VCoGa2 (P4/mmm)

The starting structure is a calculated one from the Alexandria database (agm001137194).

Method
The geometry is from r2SCAN (our DFT code, 500 eV cutoff) under symmetry constraints. Single-point runs followed with PBEsol+SOC (VASP). Values from the hybrid HSE06 (our DFT code) and PBEsol (our DFT code) follow a separate relaxation.

Computing times, on virtual CPUs of a shared Intel Xeon server
Method | k-points | One run
r2SCAN (our DFT code) | 14×14×6 | 1.8 min on 1 CPU
r2SCAN (VASP) | 14×14×6 | not given
PBEsol (our DFT code) | 14×14×6 | 64 s on 1 CPU
PBEsol+SOC (VASP) | 14×14×6 | not given
OFR2 (VASP) | 14×14×6 | not given
r2SCAN+rVV10 (our DFT code) | 14×14×6 | 56 s on 1 CPU
HSE06 (our DFT code) | 11×11×5 | 1.9 min on 2 CPUs
HISS (our DFT code) | 11×11×5 | 2 min on 2 CPUs
RPA@PBEsol (VASP) | n/a | not given
PBEsol+DMFT (w2dynamics) | 22×22×10 | not given
One run is the wall time to compute the 4-atom cell from scratch, at fixed geometry with those k-points, plus any analysis of its bands, orbitals and charges, which differs between methods. The RPA's time for a cell covers about twenty starts of its program, on the primitive cell and several k-meshes, which count as one run. DMFT's k-points and times are for primitive cells, which can have fewer atoms, and one run covers its bands and all the iterations of its loop.

The properties listed below are for a state with no moment on Co. The Fermi velocity is from interpolated bands, which at times puts it 10 to 20% too low. HSE06 tends to make a metal's bands too wide and its moments too large, so a GGA is often nearer to measurement. The density of states is a broadened average over interpolated bands, and can be 20% or more from the value at the Fermi level itself.

Properties
Formation energy (eV/atom): r2SCAN gives −0.191, HSE06 gives −0.149, PBEsol gives −0.256
Volume per atom (Å³): r2SCAN gives 12.65, HSE06 gives 12.60, PBEsol gives 12.52
Bulk modulus (GPa): HSE06 gives 181, PBEsol gives 179
Density of states at E_F (states/eV per atom): r2SCAN gives 0.53, HSE06 gives 0.32, PBEsol gives 0.62, PBEsol+SOC gives 0.65
Shear modulus (GPa): HSE06 gives 92, PBEsol gives 78
Debye temperature from elasticity (K): HSE06 gives 478, PBEsol gives 441
Highest phonon at Γ (cm⁻¹): r2SCAN gives 286, HSE06 gives 288, PBEsol gives 284
Mean Fermi velocity (10⁵ m/s): r2SCAN gives 3.4, HSE06 gives 5.1, PBEsol gives 3.0

It has no band gap in r2SCAN, and the states at the Fermi level are mainly V d and Co d. It has none in HSE06 or HISS either. Dynamical mean-field theory (PBEsol+DMFT in w2dynamics; U = 7.3 eV and J = 0.88 eV on Co d; U = 4.9 eV and J = 0.64 eV on V d) describes the paramagnet at 600 K. Such results depend on U and J. The paramagnet is a Fermi liquid. It has a mass enhancement of 1.4 and no large unscreened d moment.

Stability
At 0 K, r2SCAN finds no imaginary vibration at the zone centre. The RPA's numerical error is about 5 meV per atom in a crystal with a clear gap and 15 in one without (40 in a magnetic metal), or at times three times that, so it doesn't resolve smaller differences. Its formation energies count from magnetic elements whose own energies can be 0.1 to 0.2 eV per atom off. In RPA@PBEsol (VASP), at the r2SCAN geometry and so with some strain energy, this crystal's formation energy from the elements is −0.226 eV/atom.

Structure
The crystal is tetragonal, P4/mmm (No. 123), with a = 2.753 Å, c = 6.676 Å. Its sites are V 1a (0, 0, 0); Co 1b (0, 0, 1/2); Ga 2h (1/2, 1/2, 0.276).